Relaxed structures: MnFeSi8

In MnFeSi8, every Mn atom was replaced by Ni, Ru or Ir. Each began in the structure of MnFeSi8, and the atoms and the lattice relaxed within its symmetry.

MnFeSi8 (Cmmm), spin-polarized, relaxed in PBEsol (our DFT code):
{"group": "Cmmm", "cell": {"a": 5.256, "b": 10.212, "c": 5.262}, "sites": [["Fe", "2c", 0, 0.5, 0.5], ["Mn", "2a", 0, 0, 0], ["Si", "16r", 0.2499, 0.1323, 0.2508]]}

MnFeSi8 (Cmmm), spin-polarized, relaxed in BEEF-vdW (VASP):
{"group": "Cmmm", "cell": {"a": 5.293, "b": 10.28, "c": 5.299}, "sites": [["Fe", "2c", 0, 0.5, 0.5], ["Mn", "2a", 0, 0, 0], ["Si", "16r", 0.2498, 0.1333, 0.251]]}

MnFeSi8 (Cmmm), spin-polarized, relaxed in HSE06 (our DFT code) (doubtful):
{"group": "Cmmm", "cell": {"a": 5.276, "b": 10.198, "c": 5.278}, "sites": [["Fe", "2c", 0, 0.5, 0.5], ["Mn", "2a", 0, 0, 0], ["Si", "16r", 0.2499, 0.3674, 0.2511]]}

FeNiSi8 (Cmmm), relaxed in BEEF-vdW (VASP):
{"group": "Cmmm", "cell": {"a": 5.326, "b": 10.264, "c": 5.244}, "sites": [["Fe", "2c", 0, 0.5, 0.5], ["Ni", "2a", 0, 0, 0], ["Si", "16r", 0.2476, 0.3654, 0.2502]]}

FeNiSi8 (Cmmm), relaxed in r2SCAN (our DFT code):
{"group": "Cmmm", "cell": {"a": 5.304, "b": 10.153, "c": 5.248}, "sites": [["Fe", "2c", 0, 0.5, 0.5], ["Ni", "2a", 0, 0, 0], ["Si", "16r", 0.2468, 0.3668, 0.2498]]}

FeNiSi8 (Cmmm), relaxed in HSE06 (our DFT code):
{"group": "Cmmm", "cell": {"a": 5.283, "b": 10.138, "c": 5.224}, "sites": [["Fe", "2c", 0, 0.5, 0.5], ["Ni", "2a", 0, 0, 0], ["Si", "16r", 0.2467, 0.3665, 0.2499]]}

FeRuSi8 (Cmmm), relaxed in BEEF-vdW (VASP):
{"group": "Cmmm", "cell": {"a": 5.362, "b": 10.441, "c": 5.353}, "sites": [["Fe", "2c", 0, 0.5, 0.5], ["Ru", "2a", 0, 0, 0], ["Si", "16r", 0.2414, 0.3635, 0.2568]]}

FeRuSi8 (Cmmm), relaxed in r2SCAN (our DFT code):
{"group": "Cmmm", "cell": {"a": 5.358, "b": 10.352, "c": 5.35}, "sites": [["Fe", "2c", 0, 0.5, 0.5], ["Ru", "2a", 0, 0, 0], ["Si", "16r", 0.2411, 0.3648, 0.257]]}

FeRuSi8 (Cmmm), relaxed in HSE06 (our DFT code):
{"group": "Cmmm", "cell": {"a": 5.334, "b": 10.333, "c": 5.324}, "sites": [["Fe", "2c", 0, 0.5, 0.5], ["Ru", "2a", 0, 0, 0], ["Si", "16r", 0.2415, 0.3646, 0.2566]]}

FeIrSi8 (Cmmm), relaxed in BEEF-vdW (VASP):
{"group": "Cmmm", "cell": {"a": 5.441, "b": 10.362, "c": 5.363}, "sites": [["Fe", "2c", 0, 0.5, 0.5], ["Ir", "2a", 0, 0, 0], ["Si", "16r", 0.2343, 0.3631, 0.2554]]}

FeIrSi8 (Cmmm), relaxed in r2SCAN (our DFT code):
{"group": "Cmmm", "cell": {"a": 5.495, "b": 10.229, "c": 5.341}, "sites": [["Fe", "2c", 0, 0.5, 0.5], ["Ir", "2a", 0, 0, 0], ["Si", "16r", 0.2288, 0.3648, 0.2502]]}

FeIrSi8 (Cmmm), relaxed in HSE12s (our DFT code):
{"group": "Cmmm", "cell": {"a": 5.446, "b": 10.213, "c": 5.31}, "sites": [["Fe", "2c", 0, 0.5, 0.5], ["Ir", "2a", 0, 0, 0], ["Si", "16r", 0.2299, 0.3642, 0.2509]]}

FeIrSi8 (Cmmm), relaxed in HSE06 (our DFT code):
{"group": "Cmmm", "cell": {"a": 5.47, "b": 10.206, "c": 5.322}, "sites": [["Fe", "2c", 0, 0.5, 0.5], ["Ir", "2a", 0, 0, 0], ["Si", "16r", 0.229, 0.3646, 0.2499]]}
